Relaxed structures: InAlAsSb

Films of InAlAsSb with (110) faces were cut to different thicknesses. Each has the bulk's composition, and bare surfaces. Indices refer to the conventional cell of the ordered crystal (P2221). The in-plane lattice was held at the bulk's, and all atoms relaxed.

InAlAsSb (P2221), relaxed in PBE (VASP):
{"group": "P222_1", "cell": {"a": 6.189, "b": 6.2, "c": 6.18}, "sites": [["Al", "2a", 0.2279, 0, 0.5], ["As", "2c", 0, 0.2315, 0.75], ["In", "2b", 0.2374, 0.5, 0], ["Sb", "2d", 0.5, 0.2282, 0.25]]}

The (110) surface of InAlAsSb (P2221), 4.4 Å film, relaxed in PBE (VASP):
8
Lattice="6.1801 0 0 0 8.7607 0 0 0 15.3815" pbc="T T F"
Sb 4.983 7.556 6.149
As 4.778 3.413 6.497
In 5.904 1.186 7.44
Al 5.966 5.374 7.38
In 2.814 7.591 7.941
Al 2.876 3.403 8.001
As 1.688 5.363 8.884
Sb 1.893 1.221 9.232

The (110) surface of InAlAsSb (P2221), 8.8 Å film, relaxed in PBE (VASP):
16
Lattice="6.1801 0 0 0 8.7607 0 0 0 19.7619" pbc="T T F"
Sb 4.732 7.477 6.11
As 4.527 3.533 6.535
In 5.752 1.216 7.038
Al 5.965 5.398 7.286
In 3.268 7.574 8.574
Al 3.254 3.429 8.672
Sb 1.716 1.196 8.861
As 1.687 5.402 8.873
Sb 4.806 3.208 10.901
As 4.777 7.763 10.889
Al 0.164 0.975 11.09
In 0.178 5.591 11.188
Al 2.875 7.767 12.476
In 2.662 3.188 12.724
As 1.437 0.871 13.227
Sb 1.642 5.688 13.651

The (110) surface of InAlAsSb (P2221), 13.1 Å film, relaxed in PBE (VASP):
24
Lattice="6.1801 0 0 0 8.7607 0 0 0 24.1422" pbc="T T F"
Sb 4.652 7.487 6.13
As 4.483 3.516 6.537
In 5.699 1.202 7.053
Al 5.916 5.401 7.245
In 3.259 7.619 8.64
Al 3.181 3.409 8.659
As 1.675 5.429 8.777
Sb 1.655 1.189 8.893
Sb 4.747 3.195 10.853
In 0.075 5.584 10.979
As 4.706 7.793 10.977
Al 0.124 0.995 11.118
Al 3.214 7.797 13.024
As 1.616 1 13.165
In 3.165 3.208 13.163
Sb 1.657 5.598 13.289
Sb 4.745 7.603 15.249
As 4.765 3.364 15.365
In 0.169 1.174 15.502
Al 0.091 5.383 15.483
Al 2.826 3.391 16.897
In 2.609 7.591 17.089
As 1.393 5.277 17.605
Sb 1.561 1.305 18.012
